Relaxed structures: YNiBi

In YNiBi, every Y atom was replaced by Sc or Lu. Each began in the structure of YNiBi, and the atoms and the lattice relaxed within its symmetry.

YNiBi (F-43m), relaxed in rSCAN (GPAW):
{"group": "F-43m", "cell": {"a": 6.445}, "sites": [["Bi", "4a", 0, 0, 0], ["Ni", "4c", 0.25, 0.25, 0.25], ["Y", "4b", 0, 0, 0.5]]}

ScNiBi (F-43m), relaxed in LDA (GPAW):
{"group": "F-43m", "cell": {"a": 6.088}, "sites": [["Bi", "4a", 0, 0, 0], ["Ni", "4c", 0.25, 0.25, 0.25], ["Sc", "4b", 0, 0, 0.5]]}

ScNiBi (F-43m), relaxed in rSCAN (GPAW):
{"group": "F-43m", "cell": {"a": 6.208}, "sites": [["Bi", "4a", 0, 0, 0], ["Ni", "4c", 0.25, 0.25, 0.25], ["Sc", "4b", 0, 0, 0.5]]}

LuNiBi (F-43m), relaxed in LDA (GPAW):
{"group": "F-43m", "cell": {"a": 6.229}, "sites": [["Bi", "4a", 0, 0, 0], ["Lu", "4b", 0, 0, 0.5], ["Ni", "4c", 0.25, 0.25, 0.25]]}

LuNiBi (F-43m), relaxed in rSCAN (GPAW):
{"group": "F-43m", "cell": {"a": 6.35}, "sites": [["Bi", "4a", 0, 0, 0], ["Lu", "4b", 0, 0, 0.5], ["Ni", "4c", 0.25, 0.25, 0.25]]}

ScNiBi (F-43m), held on the lattice of YNiBi, spin-polarized, relaxed in LDA (GPAW):
{"group": "F-43m", "cell": {"a": 6.316}, "sites": [["Bi", "4a", 0, 0, 0], ["Ni", "4c", 0.25, 0.25, 0.25], ["Sc", "4b", 0, 0, 0.5]]}

ScNiBi (F-43m), held on the lattice of YNiBi, spin-polarized, relaxed in rSCAN (GPAW):
{"group": "F-43m", "cell": {"a": 6.446}, "sites": [["Bi", "4a", 0, 0, 0], ["Ni", "4c", 0.25, 0.25, 0.25], ["Sc", "4b", 0, 0, 0.5]]}
